Relaxed structures: MgCu5O8

In MgCu5O8, one Cu atom in 10 (4-fold site) was replaced by Ag or Au. All runs used one cell of 28 atoms, in which the atoms and the lattice relaxed.

MgCu5O8 (I-4m2), spin-polarized, not the ground state, relaxed in PBEsol:
{"group": "I-4m2", "cell": {"a": 5.84, "c": 8.256}, "sites": [["Cu", "2a", 0, 0, 0], ["Cu", "8i", 0, 0.2496, 0.6248], ["Mg", "2c", 0, 0.5, 0.25], ["O", "8i", 0, 0.2262, 0.3869], ["O", "8i", 0, 0.2697, 0.8651]]}

Ag substituting for Cu (4-fold site) in MgCu5O8 (I-4m2), 1 in 10, spin-polarized, not the ground state, relaxed in PBEsol:
{"group": "P-4m2", "cell": {"a": 5.87, "c": 8.406}, "sites": [["Ag", "1a", 0, 0, 0], ["Cu", "1c", 0.5, 0.5, 0.5], ["Cu", "4j", 0, 0.2524, 0.6189], ["Cu", "4k", 0.254, 0.5, 0.8704], ["Mg", "2g", 0, 0.5, 0.2498], ["O", "4j", 0, 0.226, 0.3872], ["O", "4j", 0, 0.2874, 0.8483], ["O", "4k", 0.2323, 0.5, 0.6284], ["O", "4k", 0.2741, 0.5, 0.1121]]}

Ag substituting for Cu (4-fold site) in MgCu5O8 (I-4m2), 1 in 10, spin-polarized, not the ground state, relaxed in r2SCAN (doubtful: this method may have relaxed the cell to another structure than the given one):
{"group": "P-4m2", "cell": {"a": 5.935, "c": 8.225}, "sites": [["Ag", "1a", 0, 0, 0], ["Cu", "1c", 0.5, 0.5, 0.5], ["Cu", "4j", 0, 0.2511, 0.6193], ["Cu", "4k", 0.2532, 0.5, 0.8704], ["Mg", "2g", 0, 0.5, 0.2482], ["O", "4j", 0, 0.2226, 0.382], ["O", "4j", 0, 0.2904, 0.8525], ["O", "4k", 0.2273, 0.5, 0.6229], ["O", "4k", 0.2745, 0.5, 0.1134]]}

Au substituting for Cu (4-fold site) in MgCu5O8 (I-4m2), 1 in 10, spin-polarized, not the ground state, relaxed in PBEsol:
{"group": "P-4m2", "cell": {"a": 5.868, "c": 8.423}, "sites": [["Au", "1a", 0, 0, 0], ["Cu", "1c", 0.5, 0.5, 0.5], ["Cu", "4j", 0, 0.2522, 0.6186], ["Cu", "4k", 0.2554, 0.5, 0.8705], ["Mg", "2g", 0, 0.5, 0.2498], ["O", "4j", 0, 0.2262, 0.387], ["O", "4j", 0, 0.2848, 0.8494], ["O", "4k", 0.2326, 0.5, 0.63], ["O", "4k", 0.2724, 0.5, 0.111]]}

Au substituting for Cu (4-fold site) in MgCu5O8 (I-4m2), 1 in 10, spin-polarized, not the ground state, relaxed in r2SCAN (doubtful: this method may have relaxed the cell to another structure than the given one):
{"group": "P-4m2", "cell": {"a": 5.852, "c": 8.481}, "sites": [["Au", "1a", 0, 0, 0], ["Cu", "1c", 0.5, 0.5, 0.5], ["Cu", "4j", 0, 0.2518, 0.6187], ["Cu", "4k", 0.2547, 0.5, 0.8707], ["Mg", "2g", 0, 0.5, 0.25], ["O", "4j", 0, 0.2282, 0.3877], ["O", "4j", 0, 0.2817, 0.8479], ["O", "4k", 0.234, 0.5, 0.6328], ["O", "4k", 0.27, 0.5, 0.1099]]}
